Relaxed structures from a DFT study of Cl on O's site in ZrO2 (Pca21)

They can include metastable forms and reference structures, such as a clean host or a free molecule. Learned potentials proposed many of the starting structures, and made any amorphous part.

A periodic cell (ClO63Zr32, charge -3, net moment 2 μB), relaxed in HSE06:
96
Lattice="10.5722 0 0 5.2861 -10.1442 0 5.2861 0 -10.1948" pbc="T T T"
Zr 16.039 -8.973 -10.17
Zr 18.694 -6.252 -10.187
Zr 8.157 -1.221 -10.17
Zr 13.296 -1.318 -10.066
O 19.991 -10.013 -8.968
O 14.623 -4.935 -8.954
O 9.262 -4.646 -8.978
O 12.138 0 -8.971
O 14.756 -10.041 -8.886
O 17.246 -5.252 -8.93
O 11.944 -5.161 -8.945
O 6.809 -0.148 -8.92
O 11.579 -2.53 -8.838
O 16.56 -7.906 -8.377
O 13.909 -7.323 -8.409
O 8.588 -7.127 -8.369
O 6.019 -2.844 -8.397
O 8.686 -2.164 -8.261
O 14.008 -2.208 -8.322
Cl 11.156 -7.92 -8.221
Zr 18.391 -8.872 -7.697
Zr 15.686 -6.219 -7.67
Zr 7.708 -3.88 -7.655
Zr 5.16 -1.149 -7.659
Zr 13.28 -9.086 -7.6
Zr 12.911 -3.86 -7.581
Zr 10.318 -5.758 -7.467
Zr 10.487 -1.44 -7.487
O 9.208 -9.877 -6.403
O 6.46 -5.24 -6.386
O 14.484 -4.833 -6.377
O 6.571 -0.18 -6.379
O 11.853 -0.155 -6.407
O 14.525 -10.011 -6.327
O 12.033 -5.388 -6.294
O 8.949 -4.759 -6.21
O 7.24 -7.942 -5.874
O 15.154 -7.293 -5.893
O 12.475 -2.758 -5.87
O 7.169 -2.822 -5.838
O 4.582 -2.13 -5.83
O 12.606 -8.032 -5.742
O 9.879 -7.153 -5.704
O 9.874 -2.139 -5.665
Zr 10.769 -3.956 -5.177
Zr 16.067 -8.968 -5.131
Zr 10.79 -8.883 -5.117
Zr 13.451 -6.262 -5.09
Zr 5.436 -3.856 -5.124
Zr 8.088 -1.188 -5.068
Zr 13.422 -1.109 -5.125
Zr 8.058 -6.303 -5.021
O 9.378 -9.952 -3.847
O 14.653 -9.929 -3.812
O 12.035 -5.264 -3.788
O 6.713 -5.2 -3.845
O 9.381 -4.922 -3.786
O 14.67 -4.906 -3.828
O 6.725 -0.168 -3.809
O 11.99 -0.162 -3.836
O 6.059 -7.835 -3.451
O 11.292 -7.953 -3.266
O 13.949 -7.294 -3.261
O 5.998 -2.846 -3.324
O 3.355 -2.197 -3.332
O 8.642 -2.198 -3.295
O 8.628 -7.276 -3.225
O 11.315 -2.874 -3.229
Zr 5.107 -6.282 -2.555
Zr 7.799 -3.9 -2.61
Zr 5.12 -1.163 -2.579
Zr 10.392 -1.199 -2.568
Zr 7.701 -8.969 -2.498
Zr 13.059 -8.974 -2.525
Zr 10.418 -6.262 -2.547
Zr 13.034 -3.86 -2.54
O 14.364 -10.075 -1.275
O 9.148 -9.962 -1.253
O 6.52 -5.302 -1.299
O 11.776 -5.26 -1.268
O 3.881 -4.928 -1.303
O 9.131 -4.912 -1.278
O 6.451 -0.181 -1.272
O 1.323 -0.43 -1.242
O 7.227 -2.897 -0.91
O 4.542 -7.328 -0.791
O 4.55 -2.235 -0.825
O 7.189 -7.98 -0.739
O 12.497 -7.921 -0.744
O 9.844 -7.27 -0.718
O 1.983 -2.957 -0.661
O 9.85 -2.24 -0.718
Zr 5.438 -9.126 -0.226
Zr 5.493 -3.887 -0.099
Zr 8.1 -6.259 -0.006
Zr 10.727 -3.901 -0.01

A periodic cell (ClO63Zr32, charge +1), relaxed in DD-RSH-CAM:
96
Lattice="10.5722 0 0 5.2861 -10.1442 0 5.2861 0 -10.1948" pbc="T T T"
Zr 16.037 -8.96 -10.189
Zr 13.362 -6.294 -10.177
Zr 18.628 -6.27 -10.165
Zr 8.109 -1.227 -10.175
Zr 13.373 -1.21 -10.18
O 19.972 -10.011 -8.989
O 6.793 -0.132 -8.966
O 14.743 -10.014 -8.887
O 11.96 -5.251 -8.884
O 17.252 -5.224 -8.913
O 14.628 -4.928 -8.903
O 9.278 -4.763 -8.91
O 12.061 -0.15 -8.917
O 16.584 -7.92 -8.409
O 13.923 -7.342 -8.408
O 8.603 -7.175 -8.351
O 11.301 -2.875 -8.412
O 5.992 -2.821 -8.429
O 13.941 -2.22 -8.408
O 8.645 -2.162 -8.34
Cl 11.133 -8.017 -8.184
Zr 7.669 -3.814 -7.651
Zr 13.278 -9.083 -7.59
Zr 18.333 -8.914 -7.64
Zr 15.685 -6.258 -7.622
Zr 13.062 -3.876 -7.624
Zr 5.136 -1.156 -7.647
Zr 10.481 -1.232 -7.606
Zr 10.241 -5.899 -7.519
O 9.165 -9.936 -6.402
O 6.431 -5.208 -6.357
O 6.546 -0.179 -6.389
O 11.807 -0.134 -6.383
O 14.492 -10.027 -6.322
O 11.722 -5.156 -6.323
O 14.37 -4.929 -6.348
O 9.043 -4.806 -6.311
O 15.14 -7.317 -5.868
O 12.492 -2.807 -5.869
O 4.567 -2.204 -5.884
O 12.557 -7.968 -5.79
O 7.211 -7.914 -5.847
O 9.846 -7.185 -5.778
O 7.174 -2.841 -5.848
O 9.875 -2.209 -5.814
Zr 16.054 -8.958 -5.067
Zr 10.771 -8.909 -5.121
Zr 13.387 -6.282 -5.052
Zr 5.431 -3.868 -5.064
Zr 8.088 -1.216 -5.071
Zr 13.415 -1.166 -5.109
Zr 8.076 -6.271 -5.039
Zr 10.757 -3.83 -4.998
O 9.41 -9.969 -3.832
O 14.674 -9.996 -3.822
O 6.745 -5.229 -3.796
O 12.065 -5.224 -3.79
O 9.402 -4.914 -3.784
O 14.695 -4.929 -3.792
O 6.741 -0.159 -3.828
O 12.054 -0.157 -3.848
O 6.024 -7.948 -3.284
O 11.306 -7.921 -3.313
O 8.644 -7.286 -3.276
O 13.962 -7.304 -3.299
O 11.343 -2.86 -3.271
O 6.032 -2.848 -3.3
O 8.671 -2.256 -3.326
O 3.395 -2.23 -3.331
Zr 13.037 -8.953 -2.565
Zr 5.129 -1.186 -2.551
Zr 10.395 -1.224 -2.582
Zr 7.801 -8.972 -2.548
Zr 5.126 -6.287 -2.515
Zr 10.413 -6.27 -2.525
Zr 7.771 -3.902 -2.525
Zr 13.095 -3.886 -2.51
O 9.12 -10 -1.255
O 14.403 -10.015 -1.319
O 6.479 -5.257 -1.253
O 11.75 -5.238 -1.26
O 1.208 -0.235 -1.345
O 6.48 -0.167 -1.275
O 3.84 -4.953 -1.246
O 9.107 -4.933 -1.247
O 7.163 -7.964 -0.75
O 12.477 -7.927 -0.764
O 4.531 -7.342 -0.756
O 9.822 -7.31 -0.755
O 7.196 -2.874 -0.751
O 4.558 -2.242 -0.772
O 9.837 -2.232 -0.785
O 1.929 -2.885 -0.723
Zr 5.398 -9.09 -0.206
Zr 5.459 -3.885 -0.015
Zr 10.706 -3.901 -0.001

A periodic cell (ClO63Zr32, net moment 1 μB), relaxed in DD-RSH-CAM:
96
Lattice="10.5722 0 0 5.2861 -10.1442 0 5.2861 0 -10.1948" pbc="T T T"
Zr 16.032 -8.966 -10.189
Zr 13.35 -6.292 -10.169
Zr 18.64 -6.28 -10.163
Zr 10.746 -3.912 -10.194
Zr 15.998 -3.904 -10.182
Zr 8.113 -1.245 -10.157
Zr 13.369 -1.22 -10.18
O 19.978 -10.027 -8.994
O 6.785 -0.139 -8.966
O 14.734 -10.012 -8.889
O 11.991 -5.209 -8.905
O 17.244 -5.248 -8.914
O 14.638 -4.935 -8.9
O 9.246 -4.692 -8.92
O 12.057 -0.155 -8.921
O 16.556 -7.944 -8.402
O 13.917 -7.333 -8.396
O 8.56 -7.21 -8.382
O 11.299 -2.868 -8.399
O 6.002 -2.835 -8.419
O 13.949 -2.225 -8.412
O 8.636 -2.142 -8.31
Cl 11.141 -7.981 -8.222
Zr 5.144 -1.167 -7.652
Zr 13.262 -9.078 -7.594
Zr 18.331 -8.918 -7.646
Zr 15.692 -6.265 -7.628
Zr 7.7 -3.862 -7.631
Zr 13.063 -3.882 -7.62
Zr 10.467 -1.238 -7.596
Zr 10.211 -5.908 -7.503
O 9.167 -9.932 -6.402
O 6.452 -5.216 -6.359
O 14.406 -4.914 -6.354
O 6.543 -0.177 -6.392
O 11.804 -0.128 -6.381
O 14.489 -10.008 -6.32
O 11.79 -5.155 -6.308
O 9.059 -4.718 -6.216
O 7.205 -7.907 -5.85
O 15.137 -7.306 -5.86
O 12.493 -2.792 -5.872
O 4.565 -2.199 -5.88
O 12.55 -7.968 -5.792
O 9.831 -7.192 -5.764
O 7.16 -2.828 -5.83
O 9.89 -2.179 -5.79
Zr 16.054 -8.953 -5.069
Zr 10.769 -8.912 -5.121
Zr 13.378 -6.262 -5.077
Zr 5.439 -3.865 -5.071
Zr 8.093 -1.217 -5.075
Zr 13.411 -1.163 -5.112
Zr 8.083 -6.261 -5.038
Zr 10.755 -3.863 -5.024
O 9.408 -9.971 -3.827
O 14.677 -9.994 -3.819
O 6.736 -5.228 -3.798
O 12.057 -5.237 -3.78
O 14.684 -4.926 -3.804
O 6.74 -0.161 -3.828
O 12.053 -0.157 -3.847
O 9.402 -4.922 -3.748
O 6.018 -7.951 -3.282
O 11.293 -7.929 -3.309
O 8.633 -7.288 -3.263
O 13.948 -7.302 -3.311
O 6.019 -2.856 -3.29
O 11.334 -2.872 -3.272
O 8.659 -2.255 -3.316
O 3.385 -2.229 -3.325
Zr 13.035 -8.95 -2.567
Zr 10.394 -1.236 -2.587
Zr 7.794 -8.975 -2.541
Zr 5.113 -6.29 -2.527
Zr 10.409 -6.277 -2.512
Zr 7.768 -3.906 -2.52
Zr 13.085 -3.89 -2.512
Zr 5.123 -1.195 -2.542
O 9.116 -10.007 -1.25
O 14.393 -10.026 -1.319
O 6.475 -5.274 -1.26
O 11.746 -5.237 -1.256
O 3.845 -4.964 -1.259
O 1.201 -0.244 -1.345
O 6.473 -0.171 -1.276
O 9.099 -4.937 -1.231
O 12.464 -7.924 -0.775
O 4.52 -7.364 -0.782
O 7.196 -2.875 -0.756
O 4.562 -2.246 -0.758
O 9.842 -2.239 -0.782
O 7.164 -7.973 -0.746
O 9.819 -7.312 -0.746
O 1.932 -2.893 -0.721
Zr 5.395 -9.098 -0.205

A periodic cell (ClO63Zr32, charge -1), relaxed in DD-RSH-CAM:
96
Lattice="10.5722 0 0 5.2861 -10.1442 0 5.2861 0 -10.1948" pbc="T T T"
Zr 18.638 -6.256 -10.174
Zr 15.974 -3.908 -10.189
Zr 8.123 -1.23 -10.17
Zr 16.036 -8.965 -10.147
Zr 13.275 -1.331 -10.052
O 17.445 -10.128 -8.955
O 20.016 -10.035 -8.959
O 14.628 -4.97 -8.951
O 9.281 -4.717 -8.963
O 6.818 -0.143 -8.959
O 14.777 -10.067 -8.871
O 11.928 -5.193 -8.913
O 17.256 -5.222 -8.922
O 11.572 -2.521 -8.845
O 16.579 -7.881 -8.39
O 13.919 -7.362 -8.421
O 8.607 -7.14 -8.365
O 6.028 -2.829 -8.432
O 8.692 -2.202 -8.33
O 14.003 -2.244 -8.347
Cl 11.156 -7.966 -8.193
Zr 7.682 -3.85 -7.655
Zr 13.29 -9.106 -7.593
Zr 18.368 -8.867 -7.645
Zr 15.668 -6.235 -7.638
Zr 12.896 -3.868 -7.567
Zr 5.147 -1.176 -7.637
Zr 10.316 -5.789 -7.519
Zr 10.48 -1.415 -7.507
O 9.18 -9.917 -6.396
O 6.447 -5.226 -6.383
O 14.411 -4.896 -6.369
O 6.557 -0.194 -6.389
O 11.814 -0.156 -6.401
O 14.502 -10.036 -6.312
O 9.018 -4.841 -6.279
O 11.892 -5.402 -6.236
O 15.145 -7.321 -5.87
O 7.17 -2.85 -5.868
O 12.473 -2.778 -5.864
O 4.573 -2.178 -5.856
O 12.596 -8.039 -5.759
O 7.206 -7.939 -5.832
O 9.854 -7.199 -5.75
O 9.832 -2.17 -5.71
Zr 16.046 -8.993 -5.084
Zr 10.786 -8.895 -5.122
Zr 13.41 -6.292 -5.063
Zr 5.413 -3.884 -5.106
Zr 10.774 -3.893 -5.123
Zr 8.065 -1.21 -5.058
Zr 13.42 -1.129 -5.115
Zr 8.079 -6.3 -5.045
O 12.049 -0.15 -3.854
O 9.399 -9.967 -3.829
O 14.664 -10 -3.8
O 6.712 -5.257 -3.832
O 12.052 -5.228 -3.766
O 9.387 -4.933 -3.808
O 14.68 -4.941 -3.817
O 6.727 -0.168 -3.804
O 6.002 -2.86 -3.357
O 3.369 -2.224 -3.353
O 6.006 -7.958 -3.292
O 11.293 -7.925 -3.305
O 8.626 -7.29 -3.258
O 13.946 -7.322 -3.268
O 11.319 -2.853 -3.288
O 8.632 -2.252 -3.318
Zr 7.769 -3.931 -2.596
Zr 10.35 -1.265 -2.561
Zr 5.124 -1.198 -2.569
Zr 7.775 -8.974 -2.538
Zr 13.026 -8.976 -2.52
Zr 5.101 -6.304 -2.534
Zr 10.414 -6.261 -2.541
Zr 13.053 -3.864 -2.528
O 14.349 -10.041 -1.273
O 6.474 -5.28 -1.28
O 11.731 -5.229 -1.254
O 3.827 -4.963 -1.286
O 9.093 -4.944 -1.281
O 1.171 -0.244 -1.342
O 6.407 -0.162 -1.263
O 9.079 -10.01 -1.249
O 7.189 -2.877 -0.929
O 7.151 -7.974 -0.751
O 12.462 -7.902 -0.767
O 4.523 -7.356 -0.76
O 9.812 -7.312 -0.754
O 4.513 -2.272 -0.848
O 9.809 -2.254 -0.753
O 1.914 -2.877 -0.727
Zr 5.362 -9.113 -0.192
Zr 5.483 -3.866 -0.083
Zr 8.087 -6.301 -0.003

A periodic cell (ClO63Zr32, charge -3), relaxed in DD-RSH-CAM:
96
Lattice="10.5722 0 0 5.2861 -10.1442 0 5.2861 0 -10.1948" pbc="T T T"
Zr 16.031 -8.963 -10.183
Zr 13.399 -6.239 -10.189
Zr 18.649 -6.23 -10.177
Zr 16.008 -3.879 -10.192
Zr 8.161 -1.211 -10.168
Zr 13.303 -1.328 -10.058
O 19.998 -10.046 -8.983
O 12.136 -0.002 -8.989
O 14.778 -10.06 -8.884
O 11.924 -5.185 -8.896
O 17.263 -5.218 -8.898
O 14.637 -4.948 -8.945
O 9.287 -4.71 -8.943
O 6.843 -0.131 -8.91
O 11.55 -2.542 -8.83
O 16.576 -7.879 -8.439
O 13.909 -7.339 -8.431
O 8.612 -7.132 -8.386
O 6.026 -2.821 -8.412
O 8.692 -2.206 -8.288
O 13.988 -2.241 -8.33
Cl 11.138 -7.951 -8.21
Zr 18.404 -8.881 -7.732
Zr 15.68 -6.231 -7.656
Zr 5.15 -1.152 -7.654
Zr 13.28 -9.072 -7.591
Zr 7.681 -3.856 -7.614
Zr 10.28 -5.79 -7.465
Zr 12.876 -3.862 -7.545
Zr 10.467 -1.428 -7.511
O 9.182 -9.915 -6.426
O 6.383 -5.201 -6.371
O 14.384 -4.895 -6.363
O 6.55 -0.175 -6.374
O 11.832 -0.171 -6.42
O 14.508 -10.038 -6.347
O 11.875 -5.401 -6.202
O 8.965 -4.879 -6.236
O 17.798 -7.937 -6.004
O 15.115 -7.343 -5.952
O 7.178 -2.819 -5.861
O 4.57 -2.166 -5.857
O 12.6 -8.022 -5.759
O 12.481 -2.778 -5.838
O 9.837 -7.212 -5.708
O 9.842 -2.157 -5.695
Zr 16.087 -8.962 -5.174
Zr 10.785 -8.888 -5.115
Zr 13.432 -6.272 -5.058
Zr 5.425 -3.868 -5.064
Zr 10.772 -3.88 -5.082
Zr 8.08 -1.182 -5.062
Zr 13.441 -1.115 -5.118
Zr 8 -6.418 -4.909
O 9.42 -9.996 -3.886
O 14.659 -9.923 -3.855
O 6.813 -5.087 -3.856
O 11.989 -0.127 -3.851
O 14.737 -4.977 -3.811
O 9.441 -4.933 -3.778
O 6.747 -0.147 -3.805
O 6.27 -7.613 -3.728
O 12.096 -5.214 -3.748
O 3.381 -2.222 -3.359
O 11.337 -7.918 -3.3
O 14.008 -7.34 -3.273
O 6.025 -2.791 -3.343
O 11.339 -2.821 -3.254
O 8.678 -2.188 -3.316
O 8.686 -7.295 -3.179
Zr 7.834 -3.863 -2.596
Zr 5.121 -1.148 -2.577
Zr 10.411 -1.115 -2.562
Zr 13.065 -8.987 -2.524
Zr 7.586 -8.945 -2.456
Zr 5.125 -6.42 -2.467
Zr 10.438 -6.268 -2.525
Zr 13.066 -3.84 -2.506
O 14.335 -10.098 -1.271
O 9.128 -9.96 -1.26
O 6.512 -5.286 -1.284
O 3.869 -4.933 -1.284
O 9.131 -4.905 -1.272
O 6.434 -0.158 -1.285
O 11.763 -5.239 -1.244
O 1.34 -0.443 -1.212
O 7.207 -2.885 -0.904
O 12.49 -7.905 -0.776
O 4.537 -2.254 -0.847
O 7.175 -7.927 -0.708
O 4.51 -7.286 -0.704
O 9.846 -7.262 -0.716
O 1.978 -2.947 -0.664
O 9.84 -2.251 -0.733
Zr 5.434 -9.099 -0.271
Zr 5.487 -3.883 -0.097

A periodic cell (ClO63Zr32, net moment 1 μB), relaxed in DD-RSH-CAM:
96
Lattice="10.5722 0 0 5.2861 -10.1442 0 5.2861 0 -10.1948" pbc="T T T"
Zr 16.035 -8.967 -10.193
Zr 13.351 -6.289 -10.171
Zr 18.633 -6.282 -10.179
Zr 15.998 -3.903 -10.182
Zr 8.116 -1.246 -10.156
Zr 13.374 -1.222 -10.184
O 19.99 -10.037 -8.995
O 6.793 -0.137 -8.964
O 14.742 -10.017 -8.89
O 17.252 -5.254 -8.915
O 11.994 -5.207 -8.918
O 14.646 -4.938 -8.898
O 9.265 -4.729 -8.921
O 12.065 -0.156 -8.926
O 16.56 -7.944 -8.408
O 13.924 -7.335 -8.401
O 8.574 -7.24 -8.42
O 11.306 -2.864 -8.409
O 6.01 -2.84 -8.422
O 13.955 -2.233 -8.418
O 8.649 -2.158 -8.32
Cl 11.151 -7.974 -8.222
Zr 18.332 -8.923 -7.65
Zr 5.149 -1.176 -7.653
Zr 13.275 -9.079 -7.598
Zr 15.697 -6.269 -7.629
Zr 7.707 -3.87 -7.628
Zr 13.061 -3.89 -7.63
Zr 10.472 -1.241 -7.593
Zr 10.173 -5.923 -7.475
O 9.171 -9.931 -6.405
O 6.458 -5.211 -6.36
O 14.408 -4.91 -6.356
O 6.545 -0.172 -6.398
O 11.809 -0.127 -6.383
O 14.494 -10.004 -6.32
O 11.787 -5.167 -6.313
O 9.09 -4.673 -6.183
O 7.204 -7.902 -5.863
O 15.138 -7.301 -5.861
O 12.495 -2.791 -5.884
O 4.568 -2.196 -5.879
O 12.548 -7.968 -5.792
O 9.825 -7.189 -5.768
O 7.162 -2.822 -5.836
O 9.9 -2.161 -5.784
Zr 10.772 -8.917 -5.121
Zr 16.057 -8.947 -5.074
Zr 13.377 -6.261 -5.08
Zr 5.44 -3.861 -5.073
Zr 8.098 -1.216 -5.079
Zr 13.41 -1.164 -5.115
Zr 8.081 -6.251 -5.044
Zr 10.762 -3.861 -5.029
O 12.055 -0.153 -3.851
O 9.408 -9.969 -3.829
O 14.678 -9.988 -3.819
O 6.733 -5.221 -3.801
O 12.056 -5.236 -3.781
O 14.683 -4.922 -3.807
O 6.739 -0.158 -3.836
O 9.403 -4.919 -3.739
O 6.02 -7.945 -3.29
O 11.293 -7.928 -3.316
O 8.633 -7.287 -3.268
O 13.947 -7.298 -3.31
O 6.022 -2.851 -3.294
O 11.337 -2.865 -3.273
O 3.386 -2.228 -3.328
O 8.661 -2.25 -3.319
Zr 13.036 -8.95 -2.575
Zr 10.397 -1.23 -2.589
Zr 7.794 -8.97 -2.541
Zr 5.114 -6.287 -2.533
Zr 10.407 -6.278 -2.512
Zr 7.773 -3.906 -2.523
Zr 13.084 -3.888 -2.515
Zr 5.124 -1.193 -2.546
O 9.116 -10.007 -1.251
O 14.393 -10.019 -1.317
O 6.473 -5.267 -1.267
O 11.745 -5.236 -1.257
O 3.842 -4.959 -1.261
O 1.198 -0.238 -1.347
O 6.475 -0.17 -1.283
O 9.099 -4.936 -1.228
O 12.463 -7.923 -0.786
O 4.525 -7.355 -0.785
O 7.199 -2.874 -0.76
O 4.565 -2.245 -0.763
O 9.846 -2.239 -0.786
O 7.165 -7.968 -0.749
O 9.82 -7.317 -0.749
O 1.934 -2.891 -0.724
Zr 5.394 -9.093 -0.207
Zr 5.464 -3.906 -0.002

A periodic cell (ClO63Zr32, charge -2, net moment 1 μB), relaxed in DD-RSH-CAM:
96
Lattice="10.5722 0 0 5.2861 -10.1442 0 5.2861 0 -10.1948" pbc="T T T"
Zr 13.362 -6.296 -10.189
Zr 18.657 -6.261 -10.162
Zr 15.982 -3.907 -10.187
Zr 8.134 -1.239 -10.157
Zr 16.035 -8.969 -10.144
Zr 13.278 -1.336 -10.051
O 17.465 -10.113 -8.978
O 20.031 -10.039 -8.957
O 14.636 -4.968 -8.952
O 9.261 -4.674 -8.976
O 6.818 -0.141 -8.961
O 14.776 -10.06 -8.873
O 11.955 -5.158 -8.942
O 17.249 -5.237 -8.926
O 11.582 -2.512 -8.844
O 16.561 -7.893 -8.383
O 13.917 -7.353 -8.413
O 8.576 -7.158 -8.369
O 6.032 -2.833 -8.434
O 14.021 -2.24 -8.358
O 8.683 -2.183 -8.31
Cl 11.16 -7.929 -8.207
Zr 7.706 -3.879 -7.653
Zr 13.283 -9.102 -7.594
Zr 18.367 -8.866 -7.647
Zr 15.677 -6.23 -7.647
Zr 12.908 -3.87 -7.575
Zr 5.159 -1.179 -7.639
Zr 10.321 -5.764 -7.462
Zr 10.479 -1.451 -7.477
O 9.182 -9.906 -6.394
O 6.448 -5.236 -6.384
O 14.468 -4.863 -6.37
O 6.555 -0.186 -6.39
O 11.81 -0.145 -6.409
O 14.5 -10.034 -6.31
O 12.023 -5.384 -6.283
O 8.938 -4.776 -6.225
O 15.15 -7.318 -5.87
O 7.14 -2.826 -5.868
O 12.444 -2.74 -5.904
O 4.562 -2.169 -5.856
O 12.597 -8.038 -5.752
O 7.206 -7.937 -5.827
O 9.861 -7.177 -5.724
O 9.836 -2.17 -5.69
Zr 10.758 -3.965 -5.185
Zr 16.045 -8.999 -5.089
Zr 10.789 -8.888 -5.12
Zr 13.435 -6.28 -5.079
Zr 5.419 -3.878 -5.119
Zr 8.067 -1.215 -5.062
Zr 13.411 -1.128 -5.125
Zr 8.072 -6.289 -5.041
O 12.044 -0.156 -3.857
O 9.398 -9.969 -3.828
O 14.667 -10.002 -3.798
O 6.702 -5.254 -3.834
O 12.039 -5.264 -3.772
O 9.379 -4.948 -3.786
O 14.671 -4.942 -3.822
O 6.726 -0.171 -3.809
O 3.357 -2.23 -3.356
O 6.005 -7.96 -3.296
O 11.282 -7.943 -3.292
O 13.948 -7.33 -3.268
O 5.992 -2.864 -3.349
O 11.313 -2.876 -3.274
O 8.62 -2.251 -3.309
O 8.617 -7.298 -3.247
Zr 7.768 -3.934 -2.593
Zr 10.354 -1.284 -2.57
Zr 5.116 -1.203 -2.569
Zr 7.773 -8.981 -2.537
Zr 13.025 -8.979 -2.518
Zr 5.093 -6.305 -2.536
Zr 10.412 -6.268 -2.537
Zr 13.032 -3.875 -2.54
O 14.343 -10.045 -1.27
O 6.471 -5.289 -1.289
O 11.728 -5.227 -1.256
O 3.829 -4.972 -1.297
O 9.085 -4.947 -1.271
O 1.165 -0.248 -1.345
O 6.4 -0.163 -1.272
O 9.073 -10.017 -1.249
O 7.191 -2.881 -0.929
O 7.154 -7.979 -0.752
O 12.46 -7.895 -0.771
O 4.524 -7.366 -0.768
O 4.521 -2.27 -0.839
O 9.813 -2.258 -0.758
O 9.812 -7.313 -0.745
O 1.923 -2.88 -0.726
Zr 5.363 -9.117 -0.184
Zr 5.479 -3.885 -0.071

A periodic cell (ClO63Zr32, charge -3, net moment 2 μB), relaxed in DD-RSH-CAM:
96
Lattice="10.5722 0 0 5.2861 -10.1442 0 5.2861 0 -10.1948" pbc="T T T"
Zr 16.038 -8.969 -10.158
Zr 13.384 -6.263 -10.187
Zr 18.683 -6.252 -10.179
Zr 16.013 -3.895 -10.189
Zr 8.154 -1.222 -10.162
Zr 13.306 -1.322 -10.054
O 17.461 -10.115 -8.99
O 20.023 -10.044 -8.964
O 14.649 -4.96 -8.955
O 9.277 -4.67 -8.972
O 14.78 -10.053 -8.873
O 17.265 -5.237 -8.919
O 11.966 -5.143 -8.937
O 6.841 -0.138 -8.913
O 11.582 -2.511 -8.834
O 16.567 -7.889 -8.395
O 13.923 -7.34 -8.426
O 8.591 -7.153 -8.39
O 6.037 -2.829 -8.416
O 8.696 -2.184 -8.28
O 14.026 -2.236 -8.349
Cl 11.168 -7.906 -8.237
Zr 18.392 -8.868 -7.683
Zr 15.693 -6.223 -7.658
Zr 13.283 -9.081 -7.588
Zr 7.715 -3.877 -7.645
Zr 12.911 -3.854 -7.568
Zr 5.167 -1.156 -7.647
Zr 10.48 -1.455 -7.469
Zr 10.323 -5.761 -7.45
O 9.188 -9.894 -6.4
O 6.439 -5.222 -6.379
O 14.469 -4.847 -6.371
O 6.553 -0.168 -6.37
O 11.828 -0.141 -6.406
O 14.503 -10.03 -6.316
O 12.023 -5.369 -6.276
O 8.932 -4.782 -6.208
O 7.224 -7.922 -5.89
O 15.138 -7.314 -5.911
O 7.154 -2.806 -5.863
O 12.452 -2.728 -5.893
O 4.563 -2.149 -5.85
O 12.599 -8.016 -5.757
O 9.868 -7.17 -5.721
O 9.847 -2.156 -5.672
Zr 10.76 -3.954 -5.168
Zr 16.063 -8.967 -5.121
Zr 10.792 -8.877 -5.112
Zr 13.446 -6.26 -5.083
Zr 5.434 -3.854 -5.115
Zr 8.078 -1.195 -5.053
Zr 13.421 -1.109 -5.115
Zr 8.06 -6.311 -5.005
O 9.406 -9.973 -3.846
O 14.674 -9.95 -3.807
O 6.739 -5.179 -3.839
O 12.056 -5.247 -3.772
O 9.401 -4.939 -3.775
O 14.695 -4.93 -3.827
O 6.746 -0.148 -3.802
O 12.012 -0.142 -3.834
O 6.072 -7.813 -3.469
O 11.304 -7.935 -3.287
O 13.964 -7.311 -3.28
O 6.01 -2.823 -3.347
O 3.364 -2.215 -3.349
O 8.65 -2.214 -3.303
O 8.642 -7.297 -3.242
O 11.325 -2.857 -3.247
Zr 7.802 -3.895 -2.592
Zr 5.127 -1.168 -2.57
Zr 10.393 -1.207 -2.559
Zr 7.705 -8.964 -2.49
Zr 13.063 -8.968 -2.513
Zr 5.107 -6.29 -2.539
Zr 10.424 -6.268 -2.534
Zr 13.035 -3.853 -2.529
O 14.35 -10.082 -1.269
O 6.494 -5.28 -1.289
O 11.75 -5.239 -1.257
O 3.858 -4.939 -1.299
O 9.106 -4.929 -1.271
O 6.429 -0.157 -1.277
O 9.126 -9.977 -1.247
O 1.304 -0.418 -1.233
O 7.21 -2.877 -0.917
O 7.175 -7.962 -0.759
O 12.478 -7.897 -0.77
O 4.525 -7.336 -0.804
O 4.541 -2.249 -0.838
O 9.83 -7.288 -0.736
O 1.975 -2.939 -0.677
O 9.84 -2.264 -0.747
Zr 5.43 -9.122 -0.226
Zr 5.49 -3.875 -0.075
